HfMoAs4 (Cm)

The starting structure is that of TaAs2 (C2/m), with Ta replaced by equal parts of Hf and Mo in one ordered arrangement.

We optimised the atoms and lattice with plane-wave PBEsol, keeping the symmetry. For comparison we relaxed it with the machine-learned potential PET-OMAD-S.

Computing times, on virtual CPUs of a shared Intel Xeon (Granite Rapids) server
Method | k-points | One run
PBEsol | 9×9×4 | 93 s on 2 CPUs
r2SCAN | 9×9×4 | 2.5 min on 1 CPU
PET-OMAD-S | n/a | under 1 s on 1 CPU
One run is the wall time to compute the 6-atom cell from scratch, at fixed geometry with those k-points, plus any analysis of its bands, orbitals and charges, which differs between methods.

The crystal is monoclinic (Cm). Its primitive cell in JSON:
{"lattice_angstrom": [[4.6632, -1.677, 0.0193], [4.6632, 1.677, 0.0193], [-3.83, 0.0, 6.8381]], "species": ["As", "As", "As", "As", "Mo", "Hf"], "fractional": [[0.1489, 0.1489, 0.5406], [0.8665, 0.8665, 0.486], [0.5913, 0.5913, 0.8852], [0.3946, 0.3946, 0.0894], [0.8429, 0.8429, 0.8029], [0.1559, 0.1559, 0.196]]}

Formation energy (eV/atom): PBEsol gives −0.521, PET-OMAD-S gives −0.525
Volume per atom (Å³): PBEsol gives 17.87, PET-OMAD-S gives 17.87
Bulk modulus (GPa): PET-OMAD-S gives 123

It has no band gap in PBEsol.

At 0 K, PET-OMAD-S finds no imaginary vibration in a supercell of 48 atoms.